Relaxed structures: ErH3O3

Films of ErH3O3 with (0001) faces were cut to different thicknesses. Each has the bulk's composition, and bare surfaces. The in-plane lattice was held at the bulk's, and all atoms relaxed.

ErH3O3 (P63/m), spin-polarized, not the ground state, relaxed in PBEsol:
{"group": "P6_3/m", "cell": {"a": 6.202, "c": 3.479}, "sites": [["Er", "2d", "1/3", "2/3", 0.75], ["H", "6h", 0.1307, 0.8516, 0.25], ["O", "6h", 0.0853, 0.3952, 0.25]]}

ErH3O3 (P63/m), spin-polarized, not the ground state, relaxed in r2SCAN:
{"group": "P6_3/m", "cell": {"a": 6.238, "c": 3.512}, "sites": [["Er", "2d", "1/3", "2/3", 0.75], ["H", "6h", 0.1375, 0.8611, 0.25], ["O", "6h", 0.085, 0.3965, 0.25]]}

The (0001) surface of ErH3O3 (P63/m), 3.5 Å film, spin-polarized, not the ground state, relaxed in r2SCAN:
14
Lattice="6.2374 0 0 -3.1187 5.4017 0 0 0 14.7397" pbc="T T F"
H 4.208 0.003 5.385
H 1.017 1.756 5.385
H 4.131 3.643 5.385
O 3.623 0.001 6.141
O 1.308 2.264 6.141
O 4.425 3.137 6.141
Er 3.119 1.801 7.371
Er 0 3.601 7.368
O -1.307 2.265 8.598
O 1.811 3.138 8.598
O -0.504 5.401 8.598
H -1.012 1.759 9.355
H 2.102 3.646 9.355
H -1.09 5.399 9.355

The (0001) surface of ErH3O3 (P63/m), 5.2 Å film, spin-polarized, not the ground state, relaxed in r2SCAN:
21
Lattice="6.2374 0 0 -3.1187 5.4017 0 0 0 16.4794" pbc="T T F"
H 4.297 0.887 5.82
H 1.738 1.237 5.82
H 3.321 3.278 5.82
O 3.758 0.28 6.331
O 1.482 2.008 6.331
O 4.116 3.114 6.331
Er 0 3.601 6.616
H -0.078 1.382 8.24
Er 3.119 1.801 8.24
O -0.706 2.109 8.24
O 1.645 3.736 8.24
H 1.961 4.644 8.24
H -1.883 4.778 8.24
O -0.939 4.959 8.24
Er 0 3.601 9.864
O 3.758 0.28 10.148
O 1.482 2.008 10.148
O 4.116 3.114 10.148
H 4.297 0.887 10.66
H 1.738 1.237 10.66
H 3.321 3.278 10.66

The (0001) surface of ErH3O3 (P63/m), 7.0 Å film, spin-polarized, not the ground state, relaxed in PBEsol:
28
Lattice="6.202 0 0 -3.101 5.3711 0 0 0 18.2191" pbc="T T F"
H 4.296 0.814 5.759
H 1.658 1.244 5.759
H 3.349 3.313 5.759
O 3.732 0.259 6.321
O 1.459 2.01 6.321
O 4.112 3.102 6.321
Er 0 3.581 6.777
Er 3.101 1.79 8.044
H 0.005 1.448 8.269
H -1.849 4.642 8.269
H 1.844 4.651 8.269
O -0.704 2.114 8.356
O 1.622 3.705 8.356
O -0.919 4.924 8.356
O 4.02 0.447 9.863
O 1.478 1.666 9.863
O 3.805 3.258 9.863
H 1.257 0.72 9.95
H 4.95 0.729 9.95
H 3.096 3.923 9.95
Er 0 3.581 10.175
Er 3.101 1.79 11.442
O -1.011 2.269 11.898
O 1.642 3.361 11.898
O -0.631 5.112 11.898
H -0.248 2.058 12.46
H 1.443 4.127 12.46
H -1.195 4.557 12.46

The (0001) surface of ErH3O3 (P63/m), 7.0 Å film, spin-polarized, not the ground state, relaxed in r2SCAN:
28
Lattice="6.2374 0 0 -3.1187 5.4017 0 0 0 18.2191" pbc="T T F"
H 4.354 0.772 5.727
H 1.61 1.245 5.727
H 3.391 3.385 5.727
O 3.797 0.253 6.309
O 1.439 1.987 6.309
O 4.12 3.162 6.309
Er 0 3.601 6.755
Er 3.119 1.801 8.037
H -0.066 1.445 8.225
H 1.9 4.622 8.225
H -1.834 4.736 8.225
O -0.722 2.139 8.34
O 1.627 3.707 8.34
O -0.905 4.958 8.34
O 4.024 0.444 9.879
O 1.491 1.695 9.879
O 3.841 3.263 9.879
H 4.953 0.666 9.994
H 1.219 0.779 9.994
H 3.184 3.957 9.994
Er 0 3.601 10.182
Er 3.119 1.801 11.465
O -1.001 2.24 11.91
O 1.68 3.415 11.91
O -0.678 5.149 11.91
H -0.273 2.017 12.492
H 1.508 4.157 12.492
H -1.236 4.63 12.492
